Relaxed structures: In3Al2As2Sb3

Biaxial strain was applied to In3Al2As2Sb3 in the (001) plane. Positive strain is tensile. Indices refer to the conventional cell of the ordered crystal (Cm). The atoms and the rest of the lattice relaxed, so that the only stress is the imposed one.

In3Al2As2Sb3 (Cm), relaxed in HSE06 (VASP):
{"group": "Cm", "cell": {"a": 14.546, "b": 4.385, "c": 10.767, "beta": 119.61}, "sites": [["Al", "2a", 0.2122, 0, 0.8071], ["Al", "2a", 0.4854, 0.5, 0.979], ["As", "2a", 0.3068, 0.5, 0.4598], ["As", "2a", 0.3977, 0, 0.8561], ["In", "2a", 0.1081, 0.5, 0.3992], ["In", "2a", 0.2951, 0.5, 0.2073], ["In", "2a", 0.3998, 0, 0.6089], ["Sb", "2a", 0.1114, 0.5, 0.6625], ["Sb", "2a", 0.1864, 0, 0.0368], ["Sb", "2a", 0.4971, 0.5, 0.2334]]}

In3Al2As2Sb3 (Cm), relaxed in PBEsol (VASP):
{"group": "Cm", "cell": {"a": 14.519, "b": 4.382, "c": 10.739, "beta": 119.7}, "sites": [["Al", "2a", 0.0148, 0, 0.0217], ["Al", "2a", 0.2877, 0.5, 0.193], ["As", "2a", 0.1019, 0.5, 0.1439], ["As", "2a", 0.1932, 0, 0.5398], ["In", "2a", 0.1002, 0.5, 0.3911], ["In", "2a", 0.2048, 0, 0.7922], ["In", "2a", 0.3921, 0, 0.601], ["Sb", "2a", 0.0031, 0, 0.7667], ["Sb", "2a", 0.3134, 0.5, 0.9628], ["Sb", "2a", 0.3889, 0, 0.3377]]}

In3Al2As2Sb3 (Cm), -2% biaxial strain in the (001) plane, relaxed in HSE06 (VASP):
{"group": "Cm", "cell": {"a": 14.256, "b": 4.297, "c": 10.8, "beta": 118.21}, "sites": [["Al", "2a", 0.2118, 0, 0.8076], ["Al", "2a", 0.4852, 0.5, 0.9791], ["As", "2a", 0.307, 0.5, 0.4591], ["As", "2a", 0.3982, 0, 0.8555], ["In", "2a", 0.1071, 0.5, 0.3999], ["In", "2a", 0.295, 0.5, 0.2086], ["In", "2a", 0.399, 0, 0.6091], ["Sb", "2a", 0.1116, 0.5, 0.662], ["Sb", "2a", 0.1872, 0, 0.0369], ["Sb", "2a", 0.4978, 0.5, 0.2322]]}

In3Al2As2Sb3 (Cm), -2% biaxial strain in the (001) plane, relaxed in PBEsol (VASP):
{"group": "Cm", "cell": {"a": 14.229, "b": 4.294, "c": 10.781, "beta": 118.23}, "sites": [["Al", "2a", 0.2119, 0, 0.8076], ["Al", "2a", 0.485, 0.5, 0.9784], ["As", "2a", 0.3069, 0.5, 0.4594], ["As", "2a", 0.3985, 0, 0.8553], ["In", "2a", 0.1069, 0.5, 0.3997], ["In", "2a", 0.2953, 0.5, 0.2092], ["In", "2a", 0.3989, 0, 0.6091], ["Sb", "2a", 0.1112, 0.5, 0.6616], ["Sb", "2a", 0.1876, 0, 0.0376], ["Sb", "2a", 0.4978, 0.5, 0.2321]]}

In3Al2As2Sb3 (Cm), -2% biaxial strain in the (001) plane, relaxed in r2SCAN (VASP):
{"group": "Cm", "cell": {"a": 14.275, "b": 4.304, "c": 10.817, "beta": 118.2}, "sites": [["Al", "2a", 0.0151, 0, 0.0214], ["Al", "2a", 0.2879, 0.5, 0.1923], ["As", "2a", 0.1018, 0.5, 0.1443], ["As", "2a", 0.193, 0, 0.5407], ["In", "2a", 0.1009, 0.5, 0.3907], ["In", "2a", 0.205, 0, 0.7912], ["In", "2a", 0.3928, 0, 0.6001], ["Sb", "2a", 0.0022, 0, 0.7681], ["Sb", "2a", 0.3131, 0.5, 0.9633], ["Sb", "2a", 0.3883, 0, 0.3379]]}

In3Al2As2Sb3 (Cm), -1% biaxial strain in the (001) plane, relaxed in HSE06 (VASP):
{"group": "Cm", "cell": {"a": 14.401, "b": 4.341, "c": 10.783, "beta": 118.9}, "sites": [["Al", "2a", 0.212, 0, 0.8073], ["Al", "2a", 0.4853, 0.5, 0.9791], ["As", "2a", 0.3069, 0.5, 0.4595], ["As", "2a", 0.398, 0, 0.8558], ["In", "2a", 0.1076, 0.5, 0.3995], ["In", "2a", 0.2951, 0.5, 0.2079], ["In", "2a", 0.3994, 0, 0.609], ["Sb", "2a", 0.1115, 0.5, 0.6623], ["Sb", "2a", 0.1868, 0, 0.0369], ["Sb", "2a", 0.4975, 0.5, 0.2328]]}

In3Al2As2Sb3 (Cm), -1% biaxial strain in the (001) plane, relaxed in PBEsol (VASP):
{"group": "Cm", "cell": {"a": 14.374, "b": 4.338, "c": 10.758, "beta": 118.96}, "sites": [["Al", "2a", 0.2121, 0, 0.8073], ["Al", "2a", 0.4851, 0.5, 0.9783], ["As", "2a", 0.3069, 0.5, 0.4598], ["As", "2a", 0.3983, 0, 0.8558], ["In", "2a", 0.1074, 0.5, 0.3994], ["In", "2a", 0.2953, 0.5, 0.2085], ["In", "2a", 0.3994, 0, 0.609], ["Sb", "2a", 0.1111, 0.5, 0.6619], ["Sb", "2a", 0.1871, 0, 0.0374], ["Sb", "2a", 0.4974, 0.5, 0.2327]]}

In3Al2As2Sb3 (Cm), -1% biaxial strain in the (001) plane, relaxed in r2SCAN (VASP):
{"group": "Cm", "cell": {"a": 14.42, "b": 4.348, "c": 10.798, "beta": 118.91}, "sites": [["Al", "2a", 0.2123, 0, 0.8074], ["Al", "2a", 0.485, 0.5, 0.9785], ["As", "2a", 0.307, 0.5, 0.4597], ["As", "2a", 0.3979, 0, 0.856], ["In", "2a", 0.1077, 0.5, 0.3995], ["In", "2a", 0.2951, 0.5, 0.2082], ["In", "2a", 0.3996, 0, 0.6091], ["Sb", "2a", 0.1117, 0.5, 0.6624], ["Sb", "2a", 0.1865, 0, 0.0366], ["Sb", "2a", 0.4974, 0.5, 0.2325]]}

In3Al2As2Sb3 (Cm), +1% biaxial strain in the (001) plane, relaxed in HSE06 (VASP):
{"group": "Cm", "cell": {"a": 14.692, "b": 4.429, "c": 10.755, "beta": 120.32}, "sites": [["Al", "2a", 0.0146, 0, 0.021], ["Al", "2a", 0.2877, 0.5, 0.1932], ["As", "2a", 0.1025, 0.5, 0.1437], ["As", "2a", 0.1932, 0, 0.5398], ["In", "2a", 0.0998, 0.5, 0.3913], ["In", "2a", 0.2049, 0, 0.7932], ["In", "2a", 0.3915, 0, 0.6012], ["Sb", "2a", 0.0032, 0, 0.7661], ["Sb", "2a", 0.314, 0.5, 0.9634], ["Sb", "2a", 0.3886, 0, 0.3372]]}

In3Al2As2Sb3 (Cm), +1% biaxial strain in the (001) plane, relaxed in PBEsol (VASP):
{"group": "Cm", "cell": {"a": 14.664, "b": 4.426, "c": 10.723, "beta": 120.46}, "sites": [["Al", "2a", 0.0148, 0, 0.0218], ["Al", "2a", 0.2874, 0.5, 0.1932], ["As", "2a", 0.102, 0.5, 0.1435], ["As", "2a", 0.1932, 0, 0.5394], ["In", "2a", 0.0998, 0.5, 0.3912], ["In", "2a", 0.2049, 0, 0.7928], ["In", "2a", 0.3916, 0, 0.6014], ["Sb", "2a", 0.0035, 0, 0.7662], ["Sb", "2a", 0.3138, 0.5, 0.9631], ["Sb", "2a", 0.3889, 0, 0.3374]]}

In3Al2As2Sb3 (Cm), +1% biaxial strain in the (001) plane, relaxed in r2SCAN (VASP):
{"group": "Cm", "cell": {"a": 14.712, "b": 4.435, "c": 10.77, "beta": 120.36}, "sites": [["Al", "2a", 0.2126, 0, 0.807], ["Al", "2a", 0.485, 0.5, 0.9784], ["As", "2a", 0.3069, 0.5, 0.4605], ["As", "2a", 0.3975, 0, 0.8565], ["In", "2a", 0.1086, 0.5, 0.3988], ["In", "2a", 0.2951, 0.5, 0.207], ["In", "2a", 0.4003, 0, 0.6089], ["Sb", "2a", 0.1116, 0.5, 0.6629], ["Sb", "2a", 0.1857, 0, 0.0364], ["Sb", "2a", 0.4967, 0.5, 0.2336]]}

In3Al2As2Sb3 (Cm), +2% biaxial strain in the (001) plane, relaxed in HSE06 (VASP):
{"group": "Cm", "cell": {"a": 14.837, "b": 4.473, "c": 10.745, "beta": 121.05}, "sites": [["Al", "2a", 0.0146, 0, 0.021], ["Al", "2a", 0.2875, 0.5, 0.1934], ["As", "2a", 0.1026, 0.5, 0.1435], ["As", "2a", 0.1933, 0, 0.5395], ["In", "2a", 0.0995, 0.5, 0.3913], ["In", "2a", 0.205, 0, 0.7938], ["In", "2a", 0.3911, 0, 0.6015], ["Sb", "2a", 0.0035, 0, 0.7655], ["Sb", "2a", 0.3143, 0.5, 0.9635], ["Sb", "2a", 0.3886, 0, 0.337]]}

In3Al2As2Sb3 (Cm), +2% biaxial strain in the (001) plane, relaxed in PBEsol (VASP):
{"group": "Cm", "cell": {"a": 14.81, "b": 4.47, "c": 10.711, "beta": 121.24}, "sites": [["Al", "2a", 0.2128, 0, 0.8066], ["Al", "2a", 0.4851, 0.5, 0.978], ["As", "2a", 0.3068, 0.5, 0.4611], ["As", "2a", 0.3979, 0, 0.8569], ["In", "2a", 0.1088, 0.5, 0.3982], ["In", "2a", 0.295, 0.5, 0.2066], ["In", "2a", 0.4006, 0, 0.6087], ["Sb", "2a", 0.1112, 0.5, 0.663], ["Sb", "2a", 0.1857, 0, 0.0366], ["Sb", "2a", 0.4961, 0.5, 0.2343]]}

In3Al2As2Sb3 (Cm), +2% biaxial strain in the (001) plane, relaxed in r2SCAN (VASP):
{"group": "Cm", "cell": {"a": 14.858, "b": 4.479, "c": 10.76, "beta": 121.09}, "sites": [["Al", "2a", 0.0149, 0, 0.0216], ["Al", "2a", 0.2873, 0.5, 0.1932], ["As", "2a", 0.1027, 0.5, 0.1432], ["As", "2a", 0.1931, 0, 0.5392], ["In", "2a", 0.0994, 0.5, 0.3911], ["In", "2a", 0.2049, 0, 0.7935], ["In", "2a", 0.391, 0, 0.6016], ["Sb", "2a", 0.0036, 0, 0.7659], ["Sb", "2a", 0.3146, 0.5, 0.9638], ["Sb", "2a", 0.3884, 0, 0.3368]]}

In3Al2As2Sb3 (Cm), +2% biaxial strain in the (001) plane, other dimensions held, relaxed in HSE06 (VASP):
{"group": "Cm", "cell": {"a": 14.837, "b": 4.473, "c": 10.82, "beta": 120.1}, "sites": [["Al", "2a", 0.0143, 0, 0.0203], ["Al", "2a", 0.2878, 0.5, 0.1934], ["As", "2a", 0.1027, 0.5, 0.1438], ["As", "2a", 0.1936, 0, 0.5402], ["In", "2a", 0.1, 0.5, 0.3919], ["In", "2a", 0.205, 0, 0.7939], ["In", "2a", 0.3913, 0, 0.6013], ["Sb", "2a", 0.003, 0, 0.7652], ["Sb", "2a", 0.3138, 0.5, 0.963], ["Sb", "2a", 0.3886, 0, 0.337]]}

In3Al2As2Sb3 (Cm), +2% biaxial strain in the (001) plane, other dimensions held, relaxed in PBEsol (VASP):
{"group": "Cm", "cell": {"a": 14.81, "b": 4.47, "c": 10.792, "beta": 120.19}, "sites": [["Al", "2a", 0.0145, 0, 0.0212], ["Al", "2a", 0.2875, 0.5, 0.1935], ["As", "2a", 0.1023, 0.5, 0.1436], ["As", "2a", 0.1936, 0, 0.5398], ["In", "2a", 0.1001, 0.5, 0.3919], ["In", "2a", 0.2049, 0, 0.7934], ["In", "2a", 0.3915, 0, 0.6014], ["Sb", "2a", 0.0032, 0, 0.7653], ["Sb", "2a", 0.3136, 0.5, 0.9627], ["Sb", "2a", 0.3889, 0, 0.3371]]}

In3Al2As2Sb3 (Cm), +2% biaxial strain in the (001) plane, other dimensions held, relaxed in r2SCAN (VASP):
{"group": "Cm", "cell": {"a": 14.857, "b": 4.479, "c": 10.835, "beta": 120.12}, "sites": [["Al", "2a", 0.2125, 0, 0.8067], ["Al", "2a", 0.4854, 0.5, 0.9791], ["As", "2a", 0.3065, 0.5, 0.46], ["As", "2a", 0.3973, 0, 0.8564], ["In", "2a", 0.1087, 0.5, 0.3987], ["In", "2a", 0.2951, 0.5, 0.2064], ["In", "2a", 0.4, 0, 0.6083], ["Sb", "2a", 0.1116, 0.5, 0.6632], ["Sb", "2a", 0.1859, 0, 0.0368], ["Sb", "2a", 0.4969, 0.5, 0.2344]]}
